Crystal record: Sr4CaTe5 (I4/mmm)

The starting structure is a calculated one from the Alexandria database (agm006100912).

The geometry is from HSE06 (420 eV cutoff) under symmetry constraints. Values from r2SCAN and the machine-learned potential MACE-MPA-0 follow a separate relaxation.

Computing times, on virtual CPUs of a shared AMD EPYC server
Method | k-points | One run
HSE06 | 6×6×6 | 52 s on 12 CPUs
r2SCAN | 6×6×6 | 92 s on 1 CPU
r2SCAN+D4 | 6×6×6 | 95 s on 1 CPU
MACE-MPA-0 | n/a | under 1 s on 1 CPU
One run is the wall time to compute the 10-atom cell from scratch, at fixed geometry with those k-points, plus any analysis of its bands, orbitals and charges, which differs between methods.

Spin-orbit coupling is left out of the properties listed below, though the crystal holds Te.

The crystal is tetragonal (I4/mmm). Its primitive cell in JSON:
{"lattice_angstrom": [[0.0, -4.6962, 0.0], [-4.6962, 0.0, 0.0], [-2.3481, -2.3481, -16.5729]], "species": ["Ca", "Sr", "Sr", "Sr", "Sr", "Te", "Te", "Te", "Te", "Te"], "fractional": [[0.0, 0.0, 0.0], [0.199, 0.199, 0.602], [0.801, 0.801, 0.398], [0.4012, 0.4012, 0.1975], [0.5988, 0.5988, 0.8025], [0.5, 0.5, 0.0], [0.0974, 0.0974, 0.8053], [0.9026, 0.9026, 0.1947], [0.3002, 0.3002, 0.3995], [0.6998, 0.6998, 0.6005]]}

Sr has 6 Te at 3.27 to 3.37 Å; Ca has 6 Te at 3.23 to 3.32 Å.

Property | HSE06 | r2SCAN | MACE-MPA-0
Band gap (eV) | 2.43 | 2.12 | n/a
Formation energy (eV/atom) | −1.926 | −2.012 | −1.743
Volume per atom (Å³) | 36.55 | 36.71 | 36.94
Bulk modulus (GPa) | n/a | n/a | 35
Harmonic-mean hole mass (m_e) | n/a | 0.38 | n/a
Shear modulus (GPa) | n/a | n/a | 22

In HSE06 the gap is indirect.

At 0 K, PBEsol in a DFT program finds no imaginary vibration at the zone centre.